Crystal record: Hf4AlC2Se (P-6m2)

The starting structure is a calculated one from the Open Quantum Materials Database.

Structure relaxed by r2SCAN in our DFT code. Relaxed separately: PBEsol (our DFT code) and the machine-learned potential MACE-MPA-0.

Computing times, on virtual CPUs of a shared AMD EPYC server
Method | k-points | One run
r2SCAN (our DFT code) | 13×13×3 | 56 s on 2 CPUs
r2SCAN (VASP) | 13×13×3 | not given
PBEsol (our DFT code) | 13×13×3 | 59 s on 1 CPU
r2SCAN+SOC (our DFT code) | 13×13×3 | 2.5 min on 2 CPUs
HSE06 (our DFT code) | 12×12×3 | 76 s on 8 CPUs
HISS (our DFT code) | 12×12×3 | 90 s on 8 CPUs
MACE-MPA-0 | n/a | under 1 s on 1 CPU
One run is the wall time to compute the 8-atom cell from scratch, at fixed geometry with those k-points, plus any analysis of its bands, orbitals and charges, which differs between methods.

The formation energy's elemental references include diamond-cubic C. The density of states is a broadened average over interpolated bands, and can be 20% or more from the value at the Fermi level itself.

Hexagonal, P-6m2 (No. 187), with a = 3.349 Å, c = 13.354 Å
C 2h (1/3, 2/3, 0.2646)
Al 1e (2/3, 1/3, 0)
Se 1b (0, 0, 1/2)
Hf 2i (2/3, 1/3, 0.3542), 2g (0, 0, 0.1722)

Property | Method and value
Formation energy (eV/atom) | r2SCAN gives −1.055, PBEsol gives −0.986, MACE-MPA-0 gives −0.952
Volume per atom (Å³) | r2SCAN gives 16.22, PBEsol gives 15.88, MACE-MPA-0 gives 16.42
Bulk modulus (GPa) | PBEsol gives 155, MACE-MPA-0 gives 155
Density of states at E_F (states/eV per atom) | r2SCAN gives 0.18, PBEsol gives 0.20
Shear modulus (GPa) | PBEsol gives 119, MACE-MPA-0 gives 98
Debye temperature from elasticity (K) | PBEsol gives 429, MACE-MPA-0 gives 393
Highest phonon at Γ (cm⁻¹) | PBEsol gives 603, MACE-MPA-0 gives 461

It has no band gap in r2SCAN, and the states at the Fermi level are mainly Hf d. It has none in HSE06 or HISS either.

At 0 K, PBEsol finds no imaginary vibration at the zone centre.